Relaxed structures from a DFT study of Ta on Zr's site in HfZrO4 (Cmmm)

They can include metastable forms and reference structures, such as a clean host or a free molecule. Learned potentials proposed many of the starting structures, and made any amorphous part.

A periodic cell (Hf12O48TaZr11, charge -1, net moment 2 μB), relaxed in DD-RSH-CAM:
72
Lattice="6.855 -6.8707 0 -6.855 -6.8707 0 0 0 -9.7154" pbc="T T T"
Hf -3.426 -10.293 -9.711
Hf -0.014 -6.872 -9.709
Hf -3.426 -3.451 -9.711
O -0.013 -12.41 -8.103
Zr 0.002 -10.307 -8.1
O -3.426 -8.988 -8.1
O 3.429 -8.982 -8.1
O 0.016 -8.204 -8.097
Ta -3.426 -6.872 -8.1
Zr 3.429 -6.872 -8.1
O 0.016 -5.54 -8.097
O -3.426 -4.756 -8.1
O 3.429 -4.762 -8.1
Zr 0.002 -3.437 -8.099
O -0.013 -1.334 -8.103
Hf -3.426 -10.293 -6.488
O -1.323 -10.303 -6.479
O 1.329 -10.313 -6.481
Hf -6.837 -6.872 -6.49
O -4.773 -6.872 -6.462
Hf -0.011 -6.872 -6.476
O 2.11 -6.872 -6.478
O 4.759 -6.872 -6.482
Hf -3.426 -3.451 -6.488
O -1.323 -3.441 -6.479
O 1.329 -3.431 -6.481
O -2.041 -6.872 -6.4
O -0.005 -12.412 -4.865
Zr 0.003 -10.306 -4.862
O -3.431 -8.99 -4.861
O 3.433 -8.982 -4.862
O 0.025 -8.206 -4.851
Zr -3.411 -6.872 -4.895
Zr 3.429 -6.872 -4.863
O 0.025 -5.538 -4.851
O -3.431 -4.754 -4.861
O 3.433 -4.763 -4.862
Zr 0.003 -3.438 -4.862
O -0.005 -1.332 -4.865
O -1.327 -10.302 -3.244
O 1.33 -10.312 -3.24
Hf -6.836 -6.872 -3.247
O -4.764 -6.872 -3.241
O -2.088 -6.872 -3.243
Hf -0.016 -6.872 -3.237
O 2.1 -6.872 -3.241
O 4.758 -6.872 -3.243
Hf -3.426 -3.435 -3.242
O -1.326 -3.442 -3.244
O 1.33 -3.431 -3.24
Hf 3.429 -3.438 -3.242
O -0.022 -12.409 -1.632
Zr 0.001 -10.308 -1.622
O -3.421 -8.991 -1.623
O 3.425 -8.982 -1.622
O 0.008 -8.202 -1.619
Zr -3.44 -6.872 -1.589
Zr 3.429 -6.872 -1.621
O 0.009 -5.542 -1.619
O -3.421 -4.753 -1.623
O 3.425 -4.762 -1.622
Zr 0.001 -3.436 -1.622
O -0.022 -1.335 -1.633
O -4.811 -6.872 -0.084
O -1.326 -10.302 -0.003
O 1.326 -10.312 -0.005
Hf -6.841 -6.872 -0.007
O -2.078 -6.872 -0.022
O 2.099 -6.872 -0.002
O 4.748 -6.872 -0.006
O -1.326 -3.442 -0.003
O 1.326 -3.432 -0.005

A periodic cell (Hf12O48TaZr11, charge -2, net moment 1 μB), relaxed in DD-RSH-CAM:
72
Lattice="6.855 -6.8707 0 -6.855 -6.8707 0 0 0 -9.7154" pbc="T T T"
O 1.325 -10.34 -9.703
Hf -6.806 -6.867 -9.694
O -4.773 -6.888 -9.677
O -2.087 -6.889 -9.675
Hf -0.053 -6.867 -9.695
Hf -3.43 -3.535 -9.684
O -1.331 -3.468 -9.702
O -3.441 -8.96 -8.317
O -0.106 -12.394 -8.105
Zr -0.007 -10.303 -8.093
O 3.424 -9.019 -8.103
O 0.022 -8.201 -8.09
Zr 3.426 -6.848 -8.108
O 0.1 -5.524 -8.105
O -3.429 -4.821 -8.065
O 3.426 -4.756 -8.079
Zr 0.005 -3.43 -8.094
O -0.028 -1.332 -8.091
Ta -3.43 -7.011 -7.9
O 1.311 -10.325 -6.471
O -1.343 -10.211 -6.478
Hf -3.429 -10.013 -6.5
O 2.127 -6.896 -6.475
O 4.723 -6.897 -6.476
Hf 0.054 -6.846 -6.467
Hf 6.795 -6.847 -6.465
O -4.936 -6.686 -6.547
O -1.923 -6.678 -6.535
Hf -3.429 -3.468 -6.473
O -1.316 -3.454 -6.471
O 1.338 -3.341 -6.478
Zr -3.429 -6.973 -5.071
Zr -0.014 -10.298 -4.853
O -0.003 -8.198 -4.851
O -3.433 -4.775 -4.871
O 3.424 -4.758 -4.886
Zr 0.008 -3.429 -4.854
O -0.001 -1.327 -4.851
O -0.074 -12.398 -4.84
O 3.425 -9.002 -4.85
Zr 3.423 -6.842 -4.842
O 0.071 -5.526 -4.838
O -3.428 -8.992 -4.688
Hf -3.431 -3.502 -3.255
O -1.322 -10.329 -3.223
O 1.324 -10.322 -3.245
Hf -6.81 -6.869 -3.224
O -4.783 -6.89 -3.204
O -2.077 -6.89 -3.208
Hf -0.05 -6.868 -3.226
O 2.095 -6.896 -3.231
O 4.755 -6.895 -3.232
O -1.329 -3.452 -3.245
O 1.316 -3.457 -3.223
Hf 3.423 -3.534 -3.241
O 0.003 -12.413 -1.609
Zr 0.002 -10.308 -1.615
O -3.429 -9.04 -1.626
O 3.425 -9.042 -1.607
O 0.014 -8.209 -1.609
Zr -3.43 -6.954 -1.608
Zr 3.425 -6.965 -1.614
O -0.01 -5.543 -1.609
O -3.429 -4.804 -1.618
O 3.425 -4.841 -1.625
Zr -0.009 -3.437 -1.614
O -0.02 -1.339 -1.609
O -1.323 -10.317 -0.01
O 2.097 -6.893 -0.001
O 4.752 -6.894 -0.001
O 1.317 -3.451 -0.011
Hf 3.426 -3.543 -0.017

A periodic cell (Hf12O48TaZr11, charge -3), relaxed in DD-RSH-CAM:
72
Lattice="6.855 -6.8707 0 -6.855 -6.8707 0 0 0 -9.7154" pbc="T T T"
O 1.328 -10.351 -9.695
Hf -6.796 -6.867 -9.668
O -4.789 -6.866 -9.69
O -2.064 -6.868 -9.695
Hf -0.057 -6.867 -9.674
Hf -3.427 -3.531 -9.682
O -1.33 -3.479 -9.696
O -3.432 -8.943 -8.325
O -0.141 -12.39 -8.093
Zr -0.009 -10.309 -8.086
O 3.426 -9.015 -8.099
O 0.067 -8.214 -8.09
Zr 3.431 -6.84 -8.108
O 0.131 -5.521 -8.094
O -3.423 -4.809 -8.065
O 3.428 -4.751 -8.074
Zr 0.008 -3.432 -8.085
O -0.073 -1.346 -8.09
Ta -3.424 -7.001 -7.838
O -5.012 -6.763 -6.66
O -1.85 -6.765 -6.618
O 1.314 -10.342 -6.463
O -1.341 -10.199 -6.469
Hf -3.428 -9.973 -6.498
O 2.149 -6.901 -6.474
O 4.708 -6.903 -6.475
Hf -3.428 -3.481 -6.468
O -1.316 -3.471 -6.461
O 1.339 -3.331 -6.469
Hf 0.081 -6.857 -6.441
Hf 6.775 -6.858 -6.43
Zr -3.437 -6.959 -5.16
O -3.433 -4.768 -4.869
O 3.429 -4.758 -4.873
O -0.088 -12.393 -4.822
Zr -0.014 -10.301 -4.844
O 3.428 -8.998 -4.843
O 0.03 -8.207 -4.829
Zr 3.427 -6.835 -4.836
O 0.089 -5.525 -4.824
Zr 0.012 -3.433 -4.844
O -0.028 -1.339 -4.826
O -3.429 -8.981 -4.679
Hf -3.429 -3.505 -3.252
O -1.319 -10.317 -3.214
O 1.326 -10.332 -3.235
Hf -6.801 -6.869 -3.201
O -4.808 -6.868 -3.156
O -2.051 -6.869 -3.159
Hf -0.058 -6.868 -3.206
O 2.103 -6.894 -3.226
O 4.752 -6.896 -3.225
O -1.328 -3.463 -3.236
Hf 3.426 -3.517 -3.246
O 1.318 -3.448 -3.214
O -0.029 -12.409 -1.592
Zr 0.004 -10.309 -1.604
O -3.429 -9.039 -1.619
O 3.426 -9.038 -1.606
O 0.038 -8.214 -1.595
Zr -3.428 -6.953 -1.605
Zr 3.426 -6.955 -1.61
O 0.027 -5.538 -1.595
O -3.428 -4.79 -1.612
O 3.427 -4.832 -1.621
Zr -0.006 -3.44 -1.605
O -0.038 -1.342 -1.592
O -1.321 -10.308 -0.003
O 2.107 -6.892 0
O 4.748 -6.892 -0.001
Hf 3.428 -3.533 -0.003
O 1.318 -3.441 -0.002

A periodic cell (Hf12O48TaZr11, charge -1), relaxed in DD-RSH-CAM:
72
Lattice="6.855 -6.8707 0 -6.855 -6.8707 0 0 0 -9.7154" pbc="T T T"
O -1.333 -10.288 -9.709
O 1.327 -10.333 -9.7
Hf -6.808 -6.874 -9.692
O -4.765 -6.91 -9.674
O -2.092 -6.91 -9.674
Hf -0.048 -6.874 -9.691
O 2.102 -6.894 -9.709
O 4.751 -6.895 -9.709
Hf -3.428 -3.496 -9.694
O -1.329 -3.462 -9.7
O 1.332 -3.418 -9.709
O -0.08 -12.401 -8.102
Zr -0.001 -10.307 -8.086
O 3.427 -9.015 -8.092
O -3.429 -8.936 -8.104
O 0.022 -8.206 -8.074
Zr 3.427 -6.893 -8.11
O 0.078 -5.531 -8.102
O -3.428 -4.829 -8.081
O 3.427 -4.756 -8.094
Zr -0.001 -3.437 -8.086
O -0.024 -1.335 -8.075
Ta -3.428 -6.94 -7.942
O -1.34 -10.289 -6.47
O 1.323 -10.323 -6.468
Hf 0.051 -6.853 -6.465
O 2.125 -6.872 -6.471
O 4.729 -6.872 -6.47
Hf 6.803 -6.853 -6.466
O -4.886 -6.67 -6.539
O -1.97 -6.672 -6.54
Hf -3.428 -3.48 -6.468
O -1.325 -3.451 -6.468
O 1.338 -3.42 -6.47
Hf 3.426 -3.443 -6.463
Zr -3.428 -6.935 -5.049
O 3.426 -9.003 -4.853
O 0.003 -8.204 -4.855
O -3.428 -4.768 -4.858
O 3.427 -4.773 -4.855
O -0.003 -1.333 -4.856
O -0.053 -12.406 -4.834
Zr -0.001 -10.307 -4.848
O -3.429 -9.012 -4.845
Zr 3.427 -6.895 -4.828
O 0.05 -5.534 -4.834
Zr 0 -3.436 -4.848
O -1.33 -10.304 -3.224
O 1.326 -10.32 -3.233
Hf -6.808 -6.875 -3.224
O -4.774 -6.898 -3.203
O -2.081 -6.899 -3.203
Hf -0.048 -6.875 -3.224
O 2.1 -6.893 -3.227
O 4.754 -6.893 -3.227
Hf -3.428 -3.484 -3.243
Hf 3.426 -3.458 -3.227
O -1.327 -3.448 -3.234
O 1.329 -3.435 -3.224
O 0.003 -12.414 -1.603
Zr -0.001 -10.308 -1.608
O -3.428 -9.008 -1.614
O 3.426 -9.019 -1.604
O 0.017 -8.21 -1.603
Zr -3.428 -6.898 -1.616
Zr 3.427 -6.926 -1.609
O -0.005 -5.544 -1.602
O -3.428 -4.785 -1.609
O 3.427 -4.777 -1.606
Zr -0.001 -3.437 -1.608
O -0.018 -1.339 -1.603
Hf 3.427 -3.456 -0.011
